Relaxed structures: In2Al2As3P

The amount of Hg in In2Al2As3P was varied, by putting it in place of one In atom in cells of 40 and 16 atoms. In each cell the atoms and the lattice relaxed.

In2Al2As3P (Fmm2), relaxed in LDA (GPAW):
{"group": "Fmm2", "cell": {"a": 8.15, "b": 8.174, "c": 11.527}, "sites": [["Al", "8d", 0.2438, 0, 0.998], ["As", "4a", 0, 0, 0.3852], ["As", "8b", 0.25, 0.25, 0.1148], ["In", "8c", 0, 0.2449, 0.7522], ["P", "4a", 0, 0, 0.8848]]}

Hg substituting for In in In2Al2As3P (Fmm2), 10% Hg, spin-polarized, relaxed in r2SCAN (our DFT code):
40
Lattice="-4.1148 -8.1825 -5.8671 4.1204 8.1856 -5.8754 8.2509 -4.1028 5.8683" pbc="T T T"
Al 2.077 -2.097 -8.798
Al 2.064 2.099 -8.772
As -2.053 -4.09 -7.48
P 2.086 -4.09 -7.503
As 2.06 -0.011 -7.459
Hg 0.091 -4.094 -5.963
In 4.061 -4.098 -5.91
In 4.167 -0.01 -5.896
In 4.081 4.092 -5.896
As 4.112 -6.142 -4.279
As 4.121 -2.057 -4.269
As 8.254 -2.045 -4.27
As 4.125 2.041 -4.276
As 4.118 6.143 -4.277
As 0.001 -6.096 -4.24
As -0.002 -2.084 -4.242
Al 2.06 -6.197 -2.9
Al 6.181 -6.114 -2.925
Al 6.188 -2.102 -2.916
Al 2.06 -2.001 -2.901
Al 2.059 2.004 -2.918
Al 6.2 2.104 -2.933
P 2.071 -8.196 -1.58
As 2.071 -4.097 -1.579
P 6.19 -4.108 -1.601
P 2.067 0.011 -1.586
As 6.187 0.005 -1.604
P 10.304 -0.009 -1.581
As 10.305 4.089 -1.586
In 4.119 -8.193 -0.042
In 8.205 -4.159 -0.027
In 4.18 -4.087 -0.023
In 0.044 0.007 -0.023
In 8.279 -0.02 -0.023
In 4.091 0.057 -0.027
As 4.144 -6.148 1.589
As 8.245 -2.083 1.59
As 4.135 -2.019 1.585
Al 6.191 -6.195 2.97
Al 6.188 -2.006 2.959

Hg substituting for In in In2Al2As3P (Fmm2), 10% Hg, spin-polarized, relaxed in PBE (our DFT code):
40
Lattice="-4.152 -8.2612 -5.9238 4.1585 8.2622 -5.9299 8.3298 -4.1427 5.9226" pbc="T T T"
Al 2.098 -2.126 -8.88
Al 2.086 2.122 -8.852
As -2.069 -4.13 -7.554
P 2.106 -4.134 -7.577
As 2.079 -0.014 -7.534
Hg 0.098 -4.131 -6.024
In 4.1 -4.137 -5.968
In 4.208 -0.012 -5.953
In 4.118 4.129 -5.953
As 0.002 -6.152 -4.283
As 4.151 -6.202 -4.317
As -0.002 -2.109 -4.284
As 4.159 -2.078 -4.306
As 8.334 -2.067 -4.307
As 4.165 2.058 -4.313
As 4.155 6.2 -4.314
Al 6.24 -6.168 -2.952
Al 6.26 2.126 -2.961
Al 2.079 -6.264 -2.927
Al 6.247 -2.13 -2.942
Al 2.077 -2.013 -2.927
Al 2.078 2.017 -2.943
P 2.092 -8.275 -1.598
As 2.09 -4.136 -1.601
P 6.25 -4.15 -1.619
P 2.087 0.01 -1.603
As 6.246 0.002 -1.624
P 10.403 -0.01 -1.6
As 10.402 4.127 -1.605
In 4.158 -8.273 -0.047
In 8.282 -4.199 -0.028
In 4.222 -4.129 -0.027
In 0.048 0.008 -0.024
In 8.361 -0.02 -0.027
In 4.128 0.056 -0.027
As 4.186 -6.209 1.605
As 8.325 -2.102 1.608
As 4.175 -2.042 1.603
Al 6.254 -6.258 2.999
Al 6.248 -2.02 2.989

Hg substituting for In in In2Al2As3P (Fmm2), 25% Hg, relaxed in r2SCAN (our DFT code):
16
Lattice="-4.1006 0 -5.9641 -4.1175 0 5.9762 0 8.075 0" pbc="T T T"
As -4.112 2.021 -4.332
As -4.112 6.054 -4.332
Al -2.052 2.069 -2.962
Al -2.052 6.006 -2.962
Al -6.165 1.976 -2.946
Al -6.165 6.099 -2.946
P -6.167 0 -1.594
As -2.051 0 -1.605
As -6.166 4.037 -1.604
P -2.043 4.037 -1.634
Hg -4.021 4.037 -0.065
In -8.177 0 -0.013
In -4.146 0 -0.049
In -0.046 4.037 -0.035
As -4.118 2.018 1.648
As -4.118 6.057 1.648

Hg substituting for In in In2Al2As3P (Fmm2), 25% Hg, relaxed in PBE (our DFT code):
16
Lattice="-4.1441 0 -6.0255 -4.1617 0 6.0381 0 8.1406 0" pbc="T T T"
As -4.156 2.039 -4.37
As -4.156 6.102 -4.37
Al -6.234 1.987 -2.974
Al -2.071 2.092 -2.991
Al -2.071 6.049 -2.991
Al -6.234 6.154 -2.974
P -2.067 4.07 -1.651
P -6.232 0 -1.611
As -2.073 0 -1.624
As -6.229 4.07 -1.622
In -4.192 0 -0.052
Hg -4.063 4.07 -0.073
In -8.261 0 -0.016
In -0.048 4.07 -0.044
As -4.162 2.038 1.669
As -4.162 6.102 1.669

Hg substituting for In in In2Al2As3P (Fmm2), 25% Hg, relaxed in LDA (GPAW):
16
Lattice="-4.0611 0 -5.8776 -4.0837 0 5.8935 0 7.9857 0" pbc="T T T"
As -4.073 2.001 -4.276
As -4.073 5.985 -4.276
Al -6.11 1.953 -2.902
Al -2.029 2.049 -2.92
Al -2.029 5.937 -2.92
Al -6.11 6.032 -2.902
P -6.111 0 -1.555
As -2.033 0 -1.572
As -6.107 3.993 -1.563
P -2.03 3.993 -1.594
Hg -3.989 3.993 -0.065
In -8.102 0 -0.011
In -4.107 0 -0.043
In -0.046 3.993 -0.043
As -4.082 2.003 1.614
As -4.082 5.983 1.614
